Relaxed structures: Sc6InAl5

In Sc6InAl5, one Al atom in 10 (site 3 of 3) was replaced by Si, Ga or Cd. All runs used one cell of 24 atoms, in which the atoms and the lattice relaxed.

Sc6InAl5 (C2/m), relaxed in r2SCAN (VASP):
{"group": "C2/m", "cell": {"a": 8.342, "b": 14.431, "c": 4.814, "beta": 125.21}, "sites": [["Al", "2b", 0, 0.5, 0], ["Al", "4g", 0, 0.1654, 0], ["Al", "4h", 0, 0.3333, 0.5], ["In", "2c", 0, 0, 0.5], ["Sc", "4i", 0.2436, 0.5, 0.7436], ["Sc", "8j", 0.2469, 0.331, 0.247]]}

Sc6InAl5 (C2/m), relaxed in PBEsol (VASP):
{"group": "C2/m", "cell": {"a": 8.272, "b": 14.315, "c": 4.775, "beta": 125.23}, "sites": [["Al", "2b", 0, 0.5, 0], ["Al", "4g", 0, 0.1654, 0], ["Al", "4h", 0, 0.3333, 0.5], ["In", "2c", 0, 0, 0.5], ["Sc", "4i", 0.2437, 0.5, 0.7437], ["Sc", "8j", 0.247, 0.331, 0.247]]}

Si substituting for Al (site 3 of 3) in Sc6InAl5 (C2/m), 1 in 10, relaxed in r2SCAN (VASP):
24
Lattice="2.4035 -3.4 -7.2126 -2.4035 3.4 -7.2126 4.8084 6.8011 0" pbc="T T T"
Al 2.433 3.376 -14.341
Al 4.774 6.835 -12.111
Sc 2.405 5.091 -11.989
Sc 2.403 1.684 -11.909
Sc 4.876 5.192 -9.651
Si 2.404 0 -9.62
Sc 0.063 1.675 -9.649
Al 2.434 3.52 -9.601
Al 2.405 6.801 -9.612
Sc 2.405 -1.628 -7.301
Sc 2.403 1.628 -7.301
In 0 3.4 -7.178
In 4.808 3.401 -7.247
Sc 2.404 5.151 -7.207
Sc 2.405 8.45 -7.207
Al 4.779 6.826 -7.129
Al 2.404 0 -4.853
Al 2.439 3.367 -4.899
Sc 4.808 5.111 -4.777
Al 2.405 6.801 -4.776
Sc 0.001 1.717 -4.696
Sc 2.341 1.725 -2.436
Sc 2.336 5.01 -2.438
Al 4.778 6.681 -2.389

Si substituting for Al (site 3 of 3) in Sc6InAl5 (C2/m), 1 in 10, relaxed in PBEsol (VASP):
24
Lattice="2.3822 -3.3735 -7.1471 -2.3822 3.3735 -7.1471 4.7646 6.7472 0" pbc="T T T"
Al 2.411 3.35 -14.215
Al 4.73 6.778 -11.999
Sc 2.383 5.05 -11.882
Sc 2.381 1.668 -11.802
Sc 0.064 1.658 -9.56
Sc 4.832 5.148 -9.561
Si 2.382 0 -9.533
Al 2.408 3.487 -9.514
Al 2.382 6.747 -9.527
Sc 2.383 -1.615 -7.233
Sc 2.382 1.615 -7.233
In 4.765 3.374 -7.179
In 0 3.374 -7.117
Sc 2.383 5.11 -7.142
Al 4.736 6.771 -7.068
Sc 2.382 8.384 -7.142
Al 2.417 3.343 -4.852
Al 2.382 0 -4.803
Sc 0.001 1.705 -4.655
Sc 4.764 5.071 -4.734
Al 2.382 6.747 -4.733
Sc 2.318 1.715 -2.413
Sc 2.314 4.973 -2.414
Al 4.739 6.634 -2.367

Ga substituting for Al (site 3 of 3) in Sc6InAl5 (C2/m), 1 in 10, relaxed in r2SCAN (VASP):
24
Lattice="2.407 -3.4042 -7.2139 -2.407 3.4042 -7.2139 4.8102 6.8058 0" pbc="T T T"
Al 2.42 3.393 -14.393
Al 4.794 6.82 -12.071
Sc 2.406 1.705 -11.957
Sc 2.405 5.089 -11.992
Sc 0.029 1.674 -9.651
Sc 4.841 5.154 -9.652
Ga 2.406 -0.001 -9.622
Al 2.415 3.456 -9.602
Al 2.404 6.806 -9.616
Sc 2.406 -1.645 -7.25
Sc 2.406 1.644 -7.25
In -0.001 3.404 -7.203
In 4.811 3.402 -7.23
Sc 2.405 5.151 -7.21
Al 4.796 6.816 -7.179
Sc 2.403 8.462 -7.21
Al 2.421 3.389 -4.857
Al 2.406 -0.001 -4.823
Sc 4.81 5.12 -4.778
Al 2.404 6.806 -4.795
Sc -0.001 1.698 -4.743
Sc 2.376 1.729 -2.437
Sc 2.374 5.055 -2.439
Al 4.8 6.753 -2.388

Ga substituting for Al (site 3 of 3) in Sc6InAl5 (C2/m), 1 in 10, relaxed in PBEsol (VASP):
24
Lattice="2.3871 -3.3742 -7.154 -2.3871 3.3742 -7.154 4.771 6.7462 0" pbc="T T T"
Al 2.399 3.363 -14.275
Al 4.756 6.76 -11.97
Sc 2.386 1.689 -11.858
Sc 2.386 5.044 -11.893
Sc 0.03 1.659 -9.57
Sc 4.803 5.109 -9.571
Ga 2.386 -0.001 -9.542
Al 2.395 3.424 -9.522
Al 2.385 6.747 -9.538
Sc 2.386 -1.631 -7.19
Sc 2.386 1.63 -7.19
In 4.772 3.373 -7.169
Sc 2.386 5.105 -7.15
Sc 2.384 8.388 -7.15
In -0.001 3.374 -7.144
Al 4.758 6.756 -7.121
Al 2.386 -0.001 -4.781
Al 2.401 3.36 -4.816
Al 2.385 6.747 -4.755
Sc -0.001 1.684 -4.704
Sc 4.771 5.075 -4.739
Sc 2.355 1.714 -2.416
Sc 2.354 5.011 -2.417
Al 4.761 6.695 -2.368

Cd substituting for Al (site 3 of 3) in Sc6InAl5 (C2/m), 1 in 10, relaxed in r2SCAN (VASP):
24
Lattice="2.4136 -3.4347 -7.2404 -2.4136 3.4347 -7.2404 4.8222 6.8659 0" pbc="T T T"
Al 0.013 -0.006 -12.066
Sc 2.413 1.758 -12.06
Sc 2.411 5.13 -12.033
Cd 2.412 -0.001 -9.66
Sc -0.028 1.705 -9.688
Sc 4.796 5.151 -9.689
Al 2.41 6.867 -9.653
Al 2.405 3.4 -9.636
Al 0.007 -0.007 -7.261
Sc 2.412 -1.684 -7.211
Sc 2.412 1.682 -7.211
In -0.001 3.434 -7.245
In 4.823 3.432 -7.24
Sc 2.411 5.194 -7.24
Sc 2.408 8.54 -7.24
Al 2.412 -0.001 -4.815
Sc -0.002 1.675 -4.82
Al 2.399 3.439 -4.825
Sc 4.822 5.169 -4.793
Al 2.41 6.867 -4.83
Al 0.006 0.033 -2.395
Sc 2.439 1.728 -2.447
Sc 2.437 5.148 -2.449
Al 2.404 3.44 -0.021

Cd substituting for Al (site 3 of 3) in Sc6InAl5 (C2/m), 1 in 10, relaxed in PBEsol (VASP):
24
Lattice="2.3932 -3.4039 -7.1789 -2.3932 3.4039 -7.1789 4.7826 6.8052 0" pbc="T T T"
Al 0.012 -0.006 -11.964
Sc 2.393 1.742 -11.958
Sc 2.392 5.085 -11.932
Cd 2.392 -0.001 -9.579
Sc -0.027 1.69 -9.605
Al 2.386 3.371 -9.553
Sc 4.758 5.106 -9.606
Al 2.39 6.806 -9.572
Sc 2.392 -1.669 -7.151
Al 0.007 -0.007 -7.198
Sc 2.393 1.667 -7.151
In -0.001 3.403 -7.183
In 4.784 3.402 -7.178
Sc 2.392 5.147 -7.179
Sc 2.389 8.465 -7.179
Al 2.392 -0.001 -4.775
Sc -0.002 1.661 -4.779
Al 2.379 3.409 -4.785
Sc 4.782 5.123 -4.753
Al 2.39 6.806 -4.788
Al 0.005 0.031 -2.375
Sc 2.418 1.712 -2.426
Sc 2.416 5.102 -2.427
Al 2.384 3.409 -0.02
